ZrSi6C7 (R3m)

ZrSi6C7 was modelled from SnSi6C7 (R3m; itself made from SiC by substitution) by replacing Sn by Ge, then replacing Ge by Zr.

Structure relaxed by PBE in a DFT program. Also run on that structure: the hybrid B3LYP. Relaxed separately: the machine-learned potential MACE-MPA-0.

Computing times, on virtual CPUs of a shared Intel Xeon (Granite Rapids) server
Method | k-points | One run
PBE | 11×11×11 | 3.8 min on 1 CPU
r2SCAN+rVV10 | 11×11×11 | 2.7 min on 2 CPUs
B3LYP | 6×6×6 | 3 min on 4 CPUs
MACE-MPA-0 | n/a | under 1 s on 1 CPU
One run is the wall time to compute the 14-atom cell from scratch, at fixed geometry with those k-points, plus any analysis of its bands, orbitals and charges, which differs between methods.

A machine-learned potential finds that this structure, once disturbed, distorts and gains at least 49 meV per atom. The formation energy's elemental references include diamond-cubic C. In PBE, the conduction edge lies off the points of symmetry and was only roughly located, which at times puts the electron mass 10% or more off. In PBE, the valence edge lies off the points of symmetry and was only roughly located, which at times puts the hole mass 10% or more off.

The crystal is trigonal (R3m). Its primitive cell in fractional coordinates:
a, b, c = 3.15, 3.15, 18.476 Å; α, β, γ = 90°, 94.89°, 120°
C 0.306 0.153 0.459
C 0.4885 0.2443 0.7328
C 0.7895 0.3948 0.1843
C 0.0637 0.5319 0.5956
C 0.3649 0.6824 0.0473
C 0.5479 0.774 0.3219
C 0.9411 0.9705 0.9116
Si 0.3752 0.1876 0.5628
Si 0.8589 0.4294 0.2883
Si 0.1335 0.5667 0.7002
Si 0.4341 0.717 0.1511
Si 0.6171 0.8086 0.4257
Si 0.0092 0.0046 0.0138
Zr 0.5705 0.2852 0.8557

Band gap (eV): PBE gives 0.89, B3LYP gives 1.99
Formation energy (eV/atom): PBE gives −0.162, MACE-MPA-0 gives −0.138
Volume per atom (Å³): PBE gives 11.28, MACE-MPA-0 gives 11.35
Harmonic-mean electron mass (m_e): PBE gives 0.840
Harmonic-mean hole mass (m_e): PBE gives 0.93

In PBE the gap is indirect; the valence edge is mainly C p; the conduction edge is mainly Zr d. The tight-binding model GFN1-xTB disagrees on the harmonic-mean electron mass, giving 4.233 m_e.

At 0 K, MACE-MPA-0 finds a vibration that is very soft or unstable.